Relaxed structures: HgSe

Films of HgSe with (11-20) faces were cut to different thicknesses. Each has the bulk's composition, and bare surfaces. The in-plane lattice was held at the bulk's, and all atoms relaxed.

The (11-20) surface of HgSe (P63mc), 4.3 Å film, relaxed in PBEsol (GPAW):
8
Lattice="7.1029 0 0 0 7.5278 0 0 0 15.1728" pbc="T T F"
Se 4.576 1.113 6.285
Se 1.025 6.415 6.285
Hg 6.966 1.028 7.294
Hg 3.414 6.499 7.294
Hg 3.414 2.736 7.879
Hg 6.966 4.792 7.879
Se 1.025 2.651 8.888
Se 4.576 4.877 8.888

The (11-20) surface of HgSe (P63mc), 6.5 Å film, relaxed in PBEsol (GPAW):
12
Lattice="7.1029 0 0 0 7.5278 0 0 0 17.3456" pbc="T T F"
Se 4.498 1.443 6.348
Se 0.947 6.085 6.348
Hg 6.917 0.789 6.957
Hg 3.366 6.739 6.957
Se 0.982 2.469 8.673
Hg 3.711 2.457 8.673
Hg 0.16 5.071 8.673
Se 4.534 5.058 8.673
Hg 6.917 0.789 10.388
Hg 3.366 6.739 10.388
Se 4.498 1.443 10.997
Se 0.947 6.085 10.997

The (11-20) surface of HgSe (P63mc), 8.7 Å film, relaxed in PBEsol (GPAW):
16
Lattice="7.1029 0 0 0 7.5278 0 0 0 19.5184" pbc="T T F"
Se 4.497 1.335 6.306
Se 0.946 6.193 6.306
Hg 6.912 0.85 7.095
Hg 3.36 6.678 7.095
Hg 3.623 2.496 8.481
Hg 0.071 5.032 8.481
Se 0.95 2.509 8.766
Se 4.501 5.019 8.766
Se 4.501 1.255 10.752
Se 0.95 6.272 10.752
Hg 0.071 1.268 11.037
Hg 3.623 6.26 11.037
Hg 3.36 2.914 12.423
Hg 6.912 4.614 12.423
Se 0.946 2.429 13.212
Se 4.497 5.099 13.212
